Relaxed structures: TiNiCu4Al2

One point defect at a time was put into TiNiCu4Al2: Ni-on-Al antisite (next to 2 Al, 8 Cu and 2 Ti); Ni-on-Ti antisite. The perfect cell has 32 atoms. Its lattice was held, and the atoms relaxed.

TiNiCu4Al2 (Pmmm), relaxed in r2SCAN:
{"group": "Pmmm", "cell": {"a": 3.442, "b": 5.338, "c": 5.526}, "sites": [["Al", "1a", 0, 0, 0], ["Al", "1e", 0, 0.5, 0], ["Cu", "4v", 0.5, 0.2586, 0.2523], ["Ni", "1g", 0, 0.5, 0.5], ["Ti", "1c", 0, 0, 0.5]]}

TiNiCu4Al2 (Pmmm), relaxed in PBEsol:
{"group": "Pmmm", "cell": {"a": 3.442, "b": 5.318, "c": 5.493}, "sites": [["Al", "1a", 0, 0, 0], ["Al", "1e", 0, 0.5, 0], ["Cu", "4v", 0.5, 0.2586, 0.2534], ["Ni", "1g", 0, 0.5, 0.5], ["Ti", "1c", 0, 0, 0.5]]}

TiNiCu4Al2 (Pmmm), relaxed in r2SCAN+rVV10:
{"group": "Pmmm", "cell": {"a": 3.429, "b": 5.325, "c": 5.511}, "sites": [["Al", "1a", 0, 0, 0], ["Al", "1e", 0, 0.5, 0], ["Cu", "4v", 0.5, 0.2587, 0.2525], ["Ni", "1g", 0, 0.5, 0.5], ["Ti", "1c", 0, 0, 0.5]]}

A neutral Ni-on-Al antisite (next to 2 Al, 8 Cu and 2 Ti) in TiNiCu4Al2 (Pmmm), 32-atom cell, relaxed in r2SCAN:
{"group": "Fmmm", "cell": {"a": 10.676, "b": 11.052, "c": 13.767}, "sites": [["Al", "4b", 0, 0, 0.5], ["Al", "8d", 0.25, 0, 0.25], ["Al", "8g", 0.239, 0, 0], ["Al", "8i", 0, 0, 0.2525], ["Cu", "32p", 0.1279, 0.1238, 0.1268], ["Cu", "32p", 0.1293, 0.1271, 0.3774], ["Ni", "4a", 0, 0, 0], ["Ni", "8e", 0.25, 0.25, 0], ["Ni", "8f", 0.25, 0.25, 0.25], ["Ti", "8c", 0, 0.25, 0.25], ["Ti", "8h", 0, 0.2412, 0]]}

A neutral Ni-on-Al antisite (next to 2 Al, 8 Cu and 2 Ti) in TiNiCu4Al2 (Pmmm), 32-atom cell, relaxed in PBEsol:
{"group": "Fmmm", "cell": {"a": 10.637, "b": 10.986, "c": 13.77}, "sites": [["Al", "4b", 0, 0, 0.5], ["Al", "8d", 0.25, 0, 0.25], ["Al", "8g", 0.2387, 0, 0], ["Al", "8i", 0, 0, 0.2526], ["Cu", "32p", 0.1277, 0.1242, 0.1268], ["Cu", "32p", 0.1292, 0.1277, 0.3774], ["Ni", "4a", 0, 0, 0], ["Ni", "8e", 0.25, 0.25, 0], ["Ni", "8f", 0.25, 0.25, 0.25], ["Ti", "8c", 0, 0.25, 0.25], ["Ti", "8h", 0, 0.2411, 0]]}

A neutral Ni-on-Al antisite (next to 2 Al, 8 Cu and 2 Ti) in TiNiCu4Al2 (Pmmm), 32-atom cell, relaxed in r2SCAN+rVV10:
{"group": "Fmmm", "cell": {"a": 10.651, "b": 11.022, "c": 13.714}, "sites": [["Al", "4b", 0, 0, 0.5], ["Al", "8d", 0.25, 0, 0.25], ["Al", "8g", 0.2391, 0, 0], ["Al", "8i", 0, 0, 0.2525], ["Cu", "32p", 0.1279, 0.1238, 0.1268], ["Cu", "32p", 0.1293, 0.1272, 0.3774], ["Ni", "4a", 0, 0, 0], ["Ni", "8e", 0.25, 0.25, 0], ["Ni", "8f", 0.25, 0.25, 0.25], ["Ti", "8c", 0, 0.25, 0.25], ["Ti", "8h", 0, 0.2411, 0]]}

A neutral Ni-on-Ti antisite in TiNiCu4Al2 (Pmmm), 32-atom cell, relaxed in r2SCAN:
{"group": "Fmmm", "cell": {"a": 10.676, "b": 11.052, "c": 13.767}, "sites": [["Al", "8c", 0, 0.25, 0.25], ["Al", "8e", 0.25, 0.25, 0], ["Al", "8f", 0.25, 0.25, 0.25], ["Al", "8h", 0, 0.2336, 0], ["Cu", "32p", 0.1261, 0.1273, 0.3752], ["Cu", "32p", 0.1317, 0.1194, 0.1227], ["Ni", "4a", 0, 0, 0], ["Ni", "8d", 0.25, 0, 0.25], ["Ni", "8g", 0.2389, 0, 0.5], ["Ti", "4b", 0, 0, 0.5], ["Ti", "8i", 0, 0, 0.249]]}

A neutral Ni-on-Ti antisite in TiNiCu4Al2 (Pmmm), 32-atom cell, relaxed in PBEsol:
{"group": "Fmmm", "cell": {"a": 10.637, "b": 10.986, "c": 13.77}, "sites": [["Al", "8c", 0, 0.25, 0.25], ["Al", "8e", 0.25, 0.25, 0], ["Al", "8f", 0.25, 0.25, 0.25], ["Al", "8h", 0, 0.2337, 0], ["Cu", "32p", 0.126, 0.1266, 0.3751], ["Cu", "32p", 0.1317, 0.1191, 0.1228], ["Ni", "4a", 0, 0, 0], ["Ni", "8d", 0.25, 0, 0.25], ["Ni", "8g", 0.2391, 0, 0.5], ["Ti", "4b", 0, 0, 0.5], ["Ti", "8i", 0, 0, 0.2488]]}

A neutral Ni-on-Ti antisite in TiNiCu4Al2 (Pmmm), 32-atom cell, relaxed in r2SCAN+rVV10:
{"group": "Fmmm", "cell": {"a": 10.651, "b": 11.022, "c": 13.714}, "sites": [["Al", "8c", 0, 0.25, 0.25], ["Al", "8e", 0.25, 0.25, 0], ["Al", "8f", 0.25, 0.25, 0.25], ["Al", "8h", 0, 0.2339, 0], ["Cu", "32p", 0.1262, 0.1271, 0.3752], ["Cu", "32p", 0.1316, 0.1193, 0.1226], ["Ni", "4a", 0, 0, 0], ["Ni", "8d", 0.25, 0, 0.25], ["Ni", "8g", 0.2394, 0, 0.5], ["Ti", "4b", 0, 0, 0.5], ["Ti", "8i", 0, 0, 0.2489]]}
